Relaxed structures from a DFT study of Au on In's site in ZnInGaO4 (R3m)

They can include metastable forms and reference structures, such as a clean host or a free molecule. Learned potentials proposed many of the starting structures, and made any amorphous part.

A periodic cell (AuGa25In24O100Zn25, charge -1, atomic moments summing to 1 μB), relaxed in r2SCAN:
175
Lattice="-8.2766 -4.7785 8.5883 0 9.557 8.5883 -8.2766 4.7785 -8.5883" pbc="T T T"
Ga -9.989 3.792 -6.08
O -8.321 4.753 -6.081
Ga -6.646 3.829 -6.044
Ga -8.284 6.665 -6.043
O -10.239 3.645 -4.233
O -6.584 3.83 -4.098
O -8.254 6.719 -4.096
In -9.956 1.919 -3.059
In -11.594 4.757 -3.064
In -13.25 1.909 -3.043
In -6.634 1.928 -3.049
In -3.321 1.919 -3.035
Au -8.274 4.782 -2.993
In -4.959 4.804 -3.011
In -9.926 7.629 -3.046
In -6.598 7.641 -3.01
In -8.278 10.503 -3.033
O -11.623 2.849 -1.957
O -8.301 2.814 -1.979
O -4.968 2.865 -1.975
O -9.996 5.742 -1.979
O -8.281 8.604 -1.972
O -6.262 5.943 -1.835
Zn -3.343 0.011 0.002
Zn -11.591 2.867 -0.004
Zn -8.278 2.879 -0.024
Zn -4.971 2.875 -0.014
Zn -9.923 5.727 -0.026
Zn -6.601 5.746 0.025
Zn -8.275 8.594 -0.009
Zn -9.94 11.439 0.006
O -3.312 1.933 0.542
O -8.259 10.502 0.542
O -13.249 1.91 0.557
O -9.927 1.912 0.554
O -6.625 1.915 0.551
O -11.587 4.784 0.555
O -8.266 4.786 0.553
O -4.935 4.766 0.585
O -9.933 7.64 0.552
O -6.618 7.677 0.587
O -3.366 0.028 2.429
O -9.934 11.407 2.421
Ga -11.598 -0.951 2.528
Ga -8.287 -0.956 2.523
Ga -4.987 -0.955 2.524
O -13.255 -0.003 2.495
O -9.939 0.002 2.508
O -6.642 0.005 2.495
Ga -13.241 1.912 2.524
Ga -9.93 1.915 2.522
Ga -6.626 1.913 2.523
Ga -3.32 1.919 2.517
O -14.907 2.858 2.497
O -11.579 2.872 2.487
O -8.276 2.873 2.504
O -4.976 2.866 2.518
O -1.655 2.862 2.514
Ga -14.9 4.767 2.529
Ga -11.584 4.778 2.522
Ga -8.272 4.782 2.523
Ga -4.96 4.778 2.532
Ga -1.653 4.775 2.528
O -13.245 5.727 2.51
O -9.926 5.731 2.506
O -6.617 5.736 2.509
O -3.303 5.738 2.526
Ga -13.249 7.637 2.523
Ga -9.933 7.639 2.523
Ga -3.309 7.646 2.529
Ga -6.617 7.652 2.534
O -11.593 8.579 2.496
O -8.283 8.592 2.517
O -4.958 8.606 2.525
Ga -11.596 10.494 2.524
Ga -8.273 10.501 2.518
Ga -4.967 10.517 2.528
O -6.624 11.471 2.514
O -13.21 1.933 4.448
O -8.283 -0.962 4.474
O -5.018 -0.962 4.469
O -11.594 -0.949 4.478
O -9.924 1.92 4.468
O -6.63 1.908 4.475
O -3.317 1.908 4.464
O -14.898 4.772 4.479
O -11.578 4.785 4.468
O -8.273 4.782 4.475
O -4.97 4.776 4.48
O -1.655 4.775 4.478
O -13.253 7.646 4.474
O -9.94 7.643 4.476
O -6.627 7.647 4.481
O -3.312 7.647 4.484
O -11.618 10.473 4.468
O -8.287 10.511 4.464
O -4.97 10.516 4.478
In -9.928 0 5.537
In -8.278 2.869 5.547
In -4.963 2.855 5.543
In -13.243 5.741 5.539
In -9.932 5.736 5.547
In -8.287 8.612 5.544
In -8.283 -2.874 5.555
In -6.628 -0.005 5.556
In -11.585 2.871 5.553
In -6.623 5.735 5.551
In -3.31 5.728 5.551
In -14.909 8.601 5.555
In -11.597 8.6 5.555
In -4.972 8.608 5.552
In -1.664 8.597 5.564
O -9.931 -1.913 6.609
O -6.637 -1.921 6.618
O -4.971 0.947 6.604
O -11.518 0.966 6.608
O -8.273 0.956 6.611
O -9.924 3.829 6.612
O -6.62 3.82 6.609
O -3.314 3.816 6.605
O -13.201 3.88 6.611
O -14.901 6.694 6.61
O -11.586 6.695 6.611
O -8.28 6.694 6.609
O -4.971 6.69 6.606
O -1.658 6.682 6.617
O -13.26 9.551 6.617
O -9.944 9.559 6.604
O -6.631 9.562 6.604
O -3.32 9.562 6.615
Zn -9.929 -1.909 8.579
Zn -6.633 -1.923 8.588
Zn -4.968 0.946 8.57
Zn -11.59 0.956 8.565
Zn -8.278 0.952 8.579
Zn -13.245 3.821 8.571
Zn -9.937 3.82 8.579
Zn -6.627 3.818 8.577
Zn -3.317 3.805 8.573
Zn -14.896 6.693 8.579
Zn -11.591 6.692 8.579
Zn -8.284 6.688 8.577
Zn -4.978 6.684 8.575
Zn -0.027 9.544 8.594
Zn -13.26 9.555 8.589
Zn -9.942 9.561 8.571
Zn -6.64 9.562 8.572
O -9.929 0 9.149
O -6.624 -0.005 9.143
O -11.589 2.866 9.148
O -8.282 2.864 9.145
O -4.979 2.856 9.14
O -13.243 5.739 9.149
O -9.938 5.732 9.145
O -6.635 5.727 9.142
O -3.341 5.712 9.131
O -11.595 8.603 9.143
O -8.292 8.597 9.14
O -4.999 8.589 9.131
O -1.69 8.586 9.132
O -8.288 -2.88 9.152
O -14.917 8.601 9.152
O -8.273 0.954 11.097
Ga -8.279 2.864 11.116
O -9.931 3.823 11.097
O -6.624 3.82 11.095
Ga -9.935 5.734 11.117
Ga -6.624 5.733 11.113
O -11.586 6.694 11.097
O -8.28 6.689 11.095
O -4.97 6.687 11.09
O -8.286 2.864 13.068
O -9.94 5.731 13.068
O -6.633 5.729 13.063
O -8.288 4.774 15.207

A periodic cell (AuGa25In24O100Zn25, charge +1, atomic moments summing to 0.9 μB), relaxed in r2SCAN:
175
Lattice="-8.2766 -4.7785 8.5883 0 9.557 8.5883 -8.2766 4.7785 -8.5883" pbc="T T T"
Ga -9.893 3.84 -6.11
Ga -6.591 3.805 -6.118
O -8.243 4.758 -6.129
Ga -8.272 6.648 -6.11
O -6.559 3.786 -4.162
O -9.829 3.905 -4.07
O -8.297 6.559 -4.071
In -13.239 1.913 -3.058
In -9.932 1.912 -3.059
In -6.59 1.904 -3.079
In -3.297 1.903 -3.061
In -4.944 4.754 -3.078
In -6.623 7.643 -3.06
In -8.277 10.508 -3.058
In -11.607 4.795 -3.027
Au -8.279 4.78 -3.046
In -9.957 7.653 -3.028
O -11.564 2.877 -2.001
O -4.959 2.862 -1.995
O -8.256 2.993 -2.028
O -6.721 5.652 -2.028
O -8.274 8.576 -2.002
O -10.007 5.777 -1.939
Zn -11.59 2.868 -0.024
Zn -8.276 2.898 -0.011
Zn -4.957 2.861 -0.023
Zn -9.953 5.746 0.024
Zn -6.649 5.717 -0.011
Zn -8.279 8.603 -0.024
O -13.249 1.917 0.546
O -9.921 1.925 0.527
O -6.632 1.924 0.53
O -4.983 4.781 0.53
O -6.628 7.628 0.527
O -8.285 10.515 0.546
O -3.301 1.905 0.56
O -11.601 4.771 0.554
O -8.296 4.789 0.555
O -9.933 7.66 0.554
Ga -11.57 -0.96 2.498
Ga -8.266 -0.954 2.511
Ga -4.952 -0.955 2.52
O -13.227 -0.002 2.487
O -9.921 0.006 2.483
O -6.607 0.004 2.496
O -3.271 -0.016 2.534
Ga -13.246 1.905 2.517
Ga -9.93 1.913 2.515
Ga -6.621 1.914 2.516
Ga -3.302 1.906 2.528
O -14.924 2.841 2.544
O -1.622 2.84 2.534
O -11.593 2.857 2.508
O -8.277 2.869 2.498
O -4.96 2.863 2.487
Ga -14.906 4.77 2.519
Ga -11.595 4.773 2.526
Ga -8.282 4.781 2.53
Ga -4.968 4.776 2.516
Ga -1.65 4.766 2.52
O -13.251 5.727 2.503
O -9.941 5.739 2.495
O -6.624 5.732 2.498
O -3.308 5.719 2.495
Ga -13.241 7.645 2.52
Ga -6.622 7.643 2.515
Ga -3.307 7.635 2.511
Ga -9.932 7.655 2.525
O -11.585 8.611 2.503
O -8.271 8.611 2.508
O -4.966 8.588 2.483
Ga -11.584 10.524 2.519
Ga -8.273 10.518 2.517
Ga -4.954 10.499 2.498
O -9.922 11.504 2.544
O -6.612 11.455 2.487
O -11.569 -0.966 4.451
O -8.27 -0.954 4.461
O -4.948 -0.948 4.47
O -13.262 1.893 4.479
O -9.936 1.907 4.469
O -6.624 1.915 4.468
O -3.317 1.915 4.475
O -14.905 4.758 4.467
O -11.591 4.77 4.473
O -8.281 4.78 4.473
O -4.971 4.778 4.468
O -1.654 4.758 4.47
O -13.234 7.64 4.468
O -6.62 7.65 4.469
O -3.309 7.638 4.461
O -9.927 7.652 4.473
O -11.574 10.528 4.467
O -8.272 10.538 4.479
O -4.949 10.5 4.45
In -8.27 -2.868 5.527
In -9.927 -0.005 5.537
In -6.625 0.002 5.537
In -11.587 2.859 5.544
In -8.281 2.866 5.546
In -13.243 5.727 5.54
In -9.933 5.734 5.547
In -6.623 5.738 5.546
In -3.315 5.736 5.537
In -14.89 8.596 5.528
In -11.581 8.604 5.54
In -8.27 8.603 5.543
In -4.96 8.598 5.537
In -1.652 8.595 5.527
In -4.978 2.873 5.551
O -9.927 -1.917 6.591
O -6.612 -1.912 6.588
O -11.609 0.942 6.599
O -8.282 0.95 6.604
O -4.981 0.961 6.613
O -13.259 3.795 6.6
O -9.939 3.819 6.602
O -6.628 3.826 6.605
O -3.323 3.833 6.612
O -14.899 6.678 6.587
O -11.59 6.691 6.596
O -8.278 6.697 6.602
O -4.965 6.696 6.604
O -1.65 6.682 6.588
O -13.233 9.563 6.587
O -9.917 9.583 6.6
O -6.621 9.581 6.598
O -3.304 9.555 6.591
Zn -9.929 -1.919 8.556
Zn -6.622 -1.914 8.553
Zn -11.584 0.946 8.572
Zn -8.279 0.949 8.573
Zn -4.98 0.955 8.584
Zn -13.238 3.812 8.571
Zn -9.927 3.819 8.572
Zn -6.621 3.823 8.576
Zn -3.317 3.835 8.584
Zn -14.894 6.673 8.552
Zn -11.581 6.686 8.564
Zn -8.271 6.687 8.572
Zn -4.962 6.695 8.573
Zn -1.654 6.692 8.553
Zn -13.227 9.562 8.552
Zn -9.92 9.558 8.571
Zn -6.612 9.558 8.571
Zn -3.304 9.558 8.556
O -8.273 -2.878 9.114
O -9.934 -0.019 9.141
O -6.628 -0.018 9.146
O -11.583 2.856 9.13
O -8.273 2.858 9.136
O -4.965 2.866 9.142
O -13.238 5.725 9.119
O -9.926 5.731 9.129
O -6.612 5.736 9.136
O -3.298 5.748 9.146
O -14.876 8.588 9.104
O -11.578 8.602 9.119
O -8.265 8.603 9.13
O -4.951 8.612 9.141
O -1.645 8.603 9.114
O -8.279 0.949 11.092
Ga -8.275 2.864 11.102
O -9.931 3.817 11.082
O -6.619 3.821 11.088
Ga -9.927 5.731 11.097
Ga -6.618 5.734 11.103
O -11.583 6.687 11.07
O -8.272 6.691 11.083
O -4.962 6.695 11.092
O -9.924 5.729 13.046
O -8.272 2.859 13.05
O -6.613 5.733 13.05
O -8.268 4.773 15.168
Zn -8.257 4.767 17.127

A periodic cell (AuGa9In8O36Zn9, charge +2), relaxed in HSE06:
63
Lattice="-4.966 -8.6013 0 4.966 -8.6013 0 -1.6553 -4.7785 8.5883" pbc="T T T"
Zn 0.021 -11.482 0.037
O 0.011 -15.271 0.485
O -1.659 -12.431 0.544
O -3.302 -9.563 0.506
O 0.003 -9.553 0.544
O 3.298 -9.579 0.486
O 1.672 -12.435 0.588
O -1.674 -6.684 0.566
O 1.662 -6.695 0.559
O -0.014 -3.812 0.566
O -0.003 -17.201 2.409
Ga 0.001 -15.314 2.435
Ga -3.329 -9.546 2.439
Ga 3.33 -9.547 2.435
Ga -1.649 -12.423 2.51
Ga 1.651 -12.422 2.539
O 0.001 -11.469 2.481
Ga 0.001 -9.564 2.51
Ga -1.665 -6.697 2.537
Ga 1.667 -6.697 2.525
O 0.001 -5.736 2.533
Ga 0.001 -3.811 2.537
O -1.619 -14.352 2.555
O 1.621 -14.355 2.577
O -3.306 -11.437 2.555
O 3.31 -11.43 2.574
O -1.68 -8.621 2.554
O 1.686 -8.625 2.556
O -1.501 -18.064 4.526
O -0.006 -15.473 4.526
O -3.294 -15.302 4.499
O -4.963 -12.405 4.504
O -1.647 -12.418 4.464
O 1.645 -12.418 4.473
O -0.002 -9.568 4.465
O -3.463 -9.47 4.525
O -1.67 -6.704 4.505
Au -0.001 -17.203 5.545
In -1.662 -14.32 5.507
In 1.658 -14.32 5.506
In -3.294 -11.481 5.509
In -0.004 -11.468 5.534
In 3.299 -11.479 5.506
In -1.638 -8.61 5.511
In 1.64 -8.604 5.506
In 0.001 -5.734 5.54
O -0.005 -13.406 6.547
O 1.675 -10.495 6.546
O -4.96 -10.352 6.541
O -3.448 -7.731 6.542
O -1.515 -16.328 6.553
O -3.303 -13.373 6.583
O -1.681 -10.498 6.573
O -0.002 -7.656 6.582
O -1.662 -4.775 6.57
Zn -0.01 -13.376 8.531
Zn 1.646 -10.508 8.531
Zn -1.654 -4.78 8.537
Zn 0.011 -19.087 8.578
Zn 1.637 -16.272 8.58
Zn -3.305 -13.372 8.558
Zn -1.66 -10.511 8.58
Zn -0.005 -7.656 8.557

A periodic cell (AuGa9In8O36Zn9, charge +1, net moment 1 μB), relaxed in HSE06:
63
Lattice="-4.966 -8.6013 0 4.966 -8.6013 0 -1.6553 -4.7785 8.5883" pbc="T T T"
Zn -0.012 -11.463 0.027
O 0.021 -15.285 0.507
O -3.287 -9.572 0.525
O 3.315 -9.58 0.507
O -1.685 -6.665 0.548
O -0.037 -3.812 0.549
O -1.664 -12.452 0.552
O 1.655 -12.425 0.576
O 0.019 -9.538 0.552
O 1.662 -6.696 0.558
O 0.025 -17.217 2.437
Ga 0.006 -15.327 2.472
O -1.62 -14.368 2.541
Ga -1.65 -12.445 2.512
Ga 1.644 -12.418 2.529
O -3.309 -11.488 2.496
O -0.007 -11.465 2.487
Ga -3.284 -9.573 2.474
Ga 0.02 -9.552 2.512
Ga 3.345 -9.545 2.472
O -1.637 -8.594 2.496
O 1.701 -8.617 2.543
Ga -1.664 -6.686 2.52
Ga 1.664 -6.695 2.526
O -0.003 -5.733 2.504
Ga -0.008 -3.818 2.52
O 1.622 -14.347 2.574
O 3.304 -11.434 2.573
O -3.255 -9.59 4.428
O -1.538 -18.06 4.531
O -0.028 -15.442 4.529
O -3.327 -15.283 4.479
O -4.969 -12.409 4.485
O -1.639 -12.443 4.462
O 1.646 -12.419 4.47
O 0.024 -9.563 4.463
O -1.671 -6.696 4.485
Au -0.007 -17.197 5.527
In -1.682 -14.328 5.547
In 1.651 -14.333 5.507
In -3.289 -11.469 5.501
In -0.001 -11.468 5.538
In 3.306 -11.467 5.508
In -1.644 -8.62 5.502
In 1.635 -8.582 5.547
In -0.01 -5.729 5.547
O -4.95 -10.363 6.529
O -3.434 -7.734 6.529
O -1.729 -16.204 6.635
O 0.004 -13.4 6.562
O -3.329 -13.344 6.592
O -1.654 -10.513 6.589
O 1.675 -10.506 6.563
O -0.04 -7.648 6.593
O -1.67 -4.77 6.577
Zn 0.009 -13.378 8.544
Zn 1.657 -10.523 8.545
Zn -0.001 -19.08 8.55
Zn 1.625 -16.265 8.551
Zn -3.298 -13.364 8.572
Zn -1.659 -10.512 8.577
Zn -0.008 -7.666 8.572
Zn -1.637 -4.79 8.554

A periodic cell (AuGa9In8O36Zn9), relaxed in HSE06:
63
Lattice="-4.966 -8.6013 0 4.966 -8.6013 0 -1.6553 -4.7785 8.5883" pbc="T T T"
Zn -3.282 -5.761 0.05
O -1.655 -12.368 0.517
O 1.671 -12.414 0.543
O 3.316 -9.562 0.531
O -3.324 -9.531 0.544
O 1.641 -6.712 0.54
O -0.019 -3.817 0.54
O -0.045 -15.267 0.56
O 0.008 -9.571 0.558
O -1.594 -6.757 0.574
O -1.725 -14.279 2.439
O 1.722 -14.312 2.41
O -0.005 -17.144 2.493
Ga -0.012 -15.209 2.484
Ga -1.677 -12.385 2.51
Ga 1.682 -12.408 2.523
O 0.008 -11.486 2.505
O -3.333 -11.424 2.499
O 3.329 -11.426 2.52
Ga 0.006 -9.58 2.515
Ga -3.356 -9.528 2.511
Ga 3.351 -9.534 2.506
O 1.685 -8.63 2.542
Ga -1.635 -6.716 2.516
Ga 1.649 -6.698 2.505
O 0.008 -5.738 2.509
Ga -0.004 -3.82 2.526
O -1.677 -8.65 2.583
O 0.006 -14.933 4.321
O -3.298 -15.328 4.462
O -4.965 -12.468 4.458
O -1.692 -12.354 4.463
O 1.695 -12.372 4.468
O 0.012 -9.562 4.468
O -1.668 -6.717 4.464
O -1.52 -18.134 4.551
O -3.456 -9.536 4.552
Au -0.002 -17.215 5.54
In -1.632 -14.315 5.46
In 1.632 -14.317 5.486
In 0.002 -11.465 5.53
In -1.667 -8.616 5.505
In 1.667 -8.611 5.528
In -0.002 -5.757 5.524
In -3.337 -11.512 5.602
In 3.338 -11.506 5.604
O -1.52 -16.285 6.519
O -3.441 -7.689 6.518
O -3.269 -13.485 6.577
O -0.007 -13.353 6.589
O -1.664 -10.491 6.584
O 1.657 -10.493 6.591
O -0.01 -7.665 6.58
O -1.695 -4.87 6.585
O -4.962 -10.939 6.766
Zn -1.622 -16.257 8.549
Zn 1.639 -16.243 8.542
Zn -3.308 -13.406 8.537
Zn 0.001 -13.387 8.549
Zn 3.303 -13.342 8.552
Zn -1.657 -10.517 8.564
Zn 1.623 -10.48 8.578
Zn -0.022 -7.618 8.561

A periodic cell (AuGa9In8O36Zn9, charge -1, net moment 1 μB), relaxed in HSE06:
63
Lattice="-4.966 -8.6013 0 4.966 -8.6013 0 -1.6553 -4.7785 8.5883" pbc="T T T"
Zn 1.628 -8.593 0.003
Zn -1.636 -2.877 0.039
O 1.643 -12.438 0.548
O -0.029 -9.573 0.547
O -1.656 -6.686 0.548
O 1.663 -6.673 0.549
O -0.003 -15.305 0.571
O -1.648 -12.425 0.57
O -3.332 -9.562 0.566
O 3.284 -9.534 0.581
O 0.062 -3.845 0.568
O 3.325 -11.526 2.418
O -0.029 -17.223 2.527
O 1.653 -14.355 2.495
O -1.641 -14.338 2.515
Ga -1.642 -12.422 2.53
Ga 1.659 -12.445 2.53
O -3.291 -11.458 2.537
O 0.014 -11.467 2.517
Ga -0.023 -9.553 2.529
Ga 3.262 -9.578 2.516
O -1.675 -8.598 2.483
O 1.599 -8.57 2.45
Ga -1.652 -6.689 2.523
Ga 1.656 -6.68 2.516
O 0.006 -5.74 2.496
Ga 0.025 -3.834 2.517
Ga 0.002 -15.316 2.552
Ga -3.332 -9.549 2.551
O 3.018 -9.736 4.353
O -3.297 -15.278 4.458
O 0.028 -15.267 4.503
O 1.645 -12.465 4.474
O -4.955 -12.424 4.456
O -1.647 -12.429 4.479
O -0.046 -9.555 4.474
O -3.272 -9.545 4.501
O -1.624 -6.674 4.453
In -1.642 -14.342 5.546
In -3.311 -11.454 5.533
In 0.006 -11.468 5.539
In 3.304 -11.457 5.524
In 1.664 -8.616 5.507
In 0.009 -5.728 5.536
Au 0.012 -17.196 5.589
In 1.68 -14.342 5.587
In -1.648 -8.575 5.585
O -1.698 -16.238 6.591
O -3.306 -13.37 6.594
O -0.006 -13.369 6.616
O -4.977 -10.55 6.593
O -1.652 -10.521 6.603
O 1.635 -10.521 6.615
O 0.073 -7.633 6.587
O -1.615 -4.726 6.598
O -2.955 -7.44 6.755
Zn -3.301 -19.114 8.576
Zn -0.014 -19.121 8.563
Zn -1.65 -16.257 8.555
Zn -3.335 -13.382 8.574
Zn 3.287 -13.392 8.57
Zn -1.651 -10.515 8.568
Zn 0.012 -7.64 8.551

A periodic cell (AuGa9In8O36Zn9, charge -2), relaxed in HSE06:
63
Lattice="-4.966 -8.6013 0 4.966 -8.6013 0 -1.6553 -4.7785 8.5883" pbc="T T T"
Zn -3.309 -5.747 0.063
Zn -1.627 -2.833 0.065
O -3.277 -9.557 0.521
O -1.619 -6.679 0.518
O 1.671 -6.68 0.524
O 0.026 -3.831 0.518
O 0.001 -15.311 0.588
O -1.633 -12.438 0.552
O 1.636 -12.396 0.61
O 0.04 -9.54 0.551
O 3.344 -9.519 0.587
O 1.707 -14.332 2.446
O -3.295 -11.501 2.416
O 3.35 -11.485 2.443
O -1.601 -8.568 2.415
O 0.029 -5.731 2.448
O 0.059 -17.217 2.509
O -1.65 -14.339 2.46
Ga -1.641 -12.434 2.522
Ga 1.665 -12.41 2.527
O -0.003 -11.446 2.516
Ga -3.259 -9.567 2.507
Ga 0.034 -9.534 2.522
O 1.678 -8.573 2.461
Ga -1.613 -6.68 2.489
Ga 1.676 -6.681 2.499
Ga 0.03 -3.834 2.489
Ga 0.025 -15.305 2.569
Ga 3.351 -9.541 2.568
O -3.005 -9.713 4.348
O -3.312 -15.27 4.429
O 0.037 -15.116 4.419
O -4.938 -12.441 4.418
O 1.663 -12.408 4.436
O 3.193 -9.648 4.418
O -1.608 -6.676 4.418
O -1.629 -12.453 4.456
O 0.055 -9.535 4.457
In -1.602 -14.381 5.528
In 1.659 -14.312 5.473
In -3.287 -11.465 5.495
In 0.009 -11.453 5.518
In 3.31 -11.451 5.476
In -1.628 -8.592 5.496
In 1.739 -8.593 5.528
In 0.028 -5.73 5.54
Au 0.486 -17.458 6.434
O -3.285 -13.359 6.568
O 0.027 -13.339 6.6
O -1.612 -10.517 6.582
O 1.652 -10.524 6.601
O 0.014 -7.647 6.567
O -1.642 -4.764 6.556
O -1.851 -16.113 6.667
O -5.031 -10.835 6.684
O -3.041 -7.392 6.686
Zn -6.596 -13.376 8.538
Zn -3.271 -13.374 8.539
Zn -1.631 -10.508 8.534
Zn 0.031 -7.654 8.538
Zn -3.282 -19.121 8.563
Zn -1.66 -16.224 8.559
Zn 0.036 -13.371 8.561

A periodic cell (AuGa9In8O36Zn9, net moment 2 μB), relaxed in HSE06:
63
Lattice="-4.966 -8.6013 0 4.966 -8.6013 0 -1.6553 -4.7785 8.5883" pbc="T T T"
O -0.001 -15.287 0.541
O -1.656 -12.426 0.545
O -3.307 -9.56 0.54
O -0.001 -9.558 0.545
O 3.306 -9.562 0.54
O -1.659 -6.69 0.545
O 1.655 -6.69 0.546
O -0.003 -3.821 0.545
O 1.655 -12.425 0.552
O 0.002 -17.204 2.473
Ga 0.001 -15.297 2.509
O -1.65 -14.339 2.507
O 1.655 -14.339 2.505
Ga -1.654 -12.426 2.51
Ga 1.656 -12.425 2.517
O -3.309 -11.468 2.504
O 0.002 -11.47 2.5
O 3.313 -11.467 2.509
Ga -3.313 -9.556 2.506
Ga 0.002 -9.558 2.509
Ga 3.316 -9.556 2.508
O -1.655 -8.603 2.505
O 1.66 -8.604 2.503
Ga -1.654 -6.691 2.512
Ga 1.657 -6.691 2.511
O 0.002 -5.736 2.497
Ga 0.001 -3.825 2.512
O -1.664 -18.163 4.467
O -3.313 -15.292 4.461
O 0 -15.283 4.468
O -4.965 -12.427 4.462
O -1.653 -12.424 4.462
O 1.655 -12.425 4.466
O -3.298 -9.565 4.466
O 0.001 -9.561 4.461
O -1.653 -6.689 4.462
In -1.656 -14.334 5.531
In 1.655 -14.335 5.536
In -3.309 -11.469 5.534
In 0 -11.468 5.541
In 3.311 -11.468 5.535
In -1.653 -8.603 5.532
In 1.653 -8.602 5.532
In -0.002 -5.733 5.537
Au 0 -17.203 5.553
O -1.682 -16.232 6.592
O -3.311 -13.378 6.584
O -0.003 -13.378 6.587
O -4.965 -10.535 6.591
O -1.656 -10.512 6.589
O 1.653 -10.511 6.586
O -3.289 -7.635 6.591
O -0.002 -7.645 6.584
O -1.658 -4.776 6.587
Zn -0.002 -19.108 8.568
Zn -1.652 -16.25 8.569
Zn 1.648 -16.252 8.566
Zn -3.311 -13.38 8.56
Zn -0.002 -13.38 8.563
Zn -1.657 -10.513 8.565
Zn 1.654 -10.513 8.561
Zn -0.002 -7.648 8.561
Zn -1.657 -4.779 8.568

A periodic cell (AuGa9In8O36Zn9, charge +2), relaxed in DD-RSH-CAM:
63
Lattice="-4.966 -8.6013 0 4.966 -8.6013 0 -1.6553 -4.7785 8.5883" pbc="T T T"
Zn 1.666 -14.306 0
Zn 3.29 -11.494 0.002
Zn 0.023 -11.483 0.051
O 0.011 -15.271 0.496
O -3.302 -9.563 0.514
O 3.298 -9.578 0.496
O -1.659 -12.431 0.556
O 1.672 -12.435 0.603
O 0.003 -9.552 0.556
O -1.672 -6.684 0.577
O 1.662 -6.695 0.568
O -0.013 -3.813 0.577
O -0.003 -17.201 2.406
Ga 0 -15.316 2.436
Ga -3.332 -9.545 2.439
Ga 3.331 -9.545 2.436
Ga -1.65 -12.423 2.513
Ga 1.651 -12.422 2.544
O 0 -11.469 2.486
Ga 0.001 -9.564 2.513
Ga -1.666 -6.697 2.54
Ga 1.668 -6.697 2.528
O 0.002 -5.736 2.538
Ga 0.001 -3.811 2.54
O -1.619 -14.353 2.554
O 1.62 -14.356 2.576
O -3.307 -11.435 2.553
O 3.31 -11.428 2.573
O -1.682 -8.621 2.553
O 1.688 -8.625 2.555
O -1.496 -18.062 4.527
O -0.005 -15.479 4.528
O -3.292 -15.303 4.499
O -4.963 -12.403 4.504
O -1.649 -12.42 4.461
O 1.647 -12.419 4.471
O -0.001 -9.566 4.462
O -3.468 -9.467 4.525
O -1.672 -6.705 4.505
Au -0.001 -17.203 5.537
In -1.66 -14.322 5.5
In 1.657 -14.322 5.5
In -3.294 -11.479 5.503
In -0.004 -11.468 5.524
In 3.299 -11.477 5.501
In -1.64 -8.611 5.504
In 1.642 -8.605 5.5
In 0.001 -5.734 5.536
O -1.506 -16.333 6.54
O -0.005 -13.406 6.533
O 1.675 -10.495 6.533
O -4.961 -10.343 6.529
O -3.457 -7.735 6.53
O -3.302 -13.373 6.572
O -1.681 -10.498 6.558
O -0.002 -7.656 6.571
O -1.663 -4.774 6.559
Zn -0.009 -13.377 8.534
Zn 1.647 -10.508 8.535
Zn -1.654 -4.78 8.54
Zn -3.305 -13.372 8.561
Zn -1.66 -10.511 8.585
Zn -0.004 -7.656 8.56

A periodic cell (AuGa9In8O36Zn9, charge +1, net moment 1 μB), relaxed in DD-RSH-CAM:
63
Lattice="-4.966 -8.6013 0 4.966 -8.6013 0 -1.6553 -4.7785 8.5883" pbc="T T T"
Zn -0.011 -11.463 0.039
O 0.02 -15.285 0.518
O -3.288 -9.571 0.536
O 3.314 -9.579 0.519
O -1.663 -12.452 0.563
O 1.656 -12.426 0.59
O 0.019 -9.538 0.563
O -1.683 -6.665 0.56
O 1.663 -6.696 0.568
O -0.036 -3.813 0.56
O 0.025 -17.218 2.437
Ga 0.005 -15.33 2.476
O -1.62 -14.368 2.539
Ga -1.65 -12.444 2.515
Ga 1.645 -12.419 2.534
O -3.309 -11.489 2.493
O -0.006 -11.466 2.488
Ga -3.284 -9.573 2.479
Ga 0.019 -9.552 2.515
Ga 3.346 -9.543 2.476
O -1.636 -8.593 2.493
O 1.701 -8.617 2.541
Ga -1.664 -6.687 2.524
Ga 1.664 -6.696 2.529
O -0.003 -5.733 2.507
Ga -0.007 -3.817 2.524
O 1.622 -14.349 2.573
O 3.305 -11.433 2.572
O -3.247 -9.595 4.424
O -1.536 -18.055 4.535
O -0.031 -15.446 4.533
O -3.326 -15.283 4.478
O -4.97 -12.407 4.487
O -1.639 -12.444 4.46
O 1.647 -12.42 4.47
O 0.025 -9.563 4.461
O -1.673 -6.697 4.486
Au -0.009 -17.195 5.522
In -1.684 -14.326 5.539
In 1.651 -14.334 5.5
In -3.286 -11.466 5.492
In -0.002 -11.468 5.529
In 3.306 -11.466 5.502
In -1.646 -8.623 5.491
In 1.632 -8.581 5.539
In -0.01 -5.73 5.539
O 0.004 -13.402 6.549
O 1.676 -10.504 6.549
O -4.951 -10.354 6.516
O -3.441 -7.738 6.517
O -1.735 -16.201 6.629
O -3.329 -13.343 6.58
O -1.652 -10.514 6.578
O -0.042 -7.649 6.581
O -1.669 -4.771 6.567
Zn 0.009 -13.379 8.546
Zn 1.658 -10.522 8.547
Zn 0 -19.079 8.557
Zn 1.625 -16.266 8.559
Zn -3.299 -13.365 8.575
Zn -1.659 -10.512 8.581
Zn -0.008 -7.665 8.576
Zn -1.637 -4.79 8.559
